Relaxed structures: Si3C5

One point defect at a time was put into Si3C5: C vacancy (next to 1 C); C vacancy (next to 4 C). The perfect cell has 32 atoms. Its lattice was held, and the atoms relaxed.

A neutral C vacancy (next to 1 C) in Si3C5 (P-43m), 32-atom cell, relaxed in PBEsol (GPAW):
{"group": "R3m", "cell": {"a": 11.832, "c": 7.246}, "sites": [["C", "3a", 0, 0, 0.6897], ["C", "9b", 0.0003, 0.5002, 0.9769], ["C", "9b", 0.0016, 0.5008, 0.7526], ["C", "9b", 0.0759, 0.1519, 0.6701], ["C", "9b", 0.1851, 0.0926, 0.3476], ["C", "18c", 0.0154, 0.2531, 0.009], ["Si", "9b", 0.0835, 0.167, 0.4156], ["Si", "9b", 0.1602, 0.0801, 0.0966], ["Si", "18c", 0.0019, 0.2498, 0.7501]]}

A neutral C vacancy (next to 4 C) in Si3C5 (P-43m), 32-atom cell, spin-polarized, relaxed in PBEsol (GPAW):
{"group": "I-43m", "cell": {"a": 8.367}, "sites": [["C", "6b", 0, 0, 0.5], ["C", "8c", 0.1446, 0.1446, 0.8554], ["C", "24g", 0.1104, 0.1104, 0.3878], ["Si", "24g", 0.0022, 0.2538, 0.2538]]}
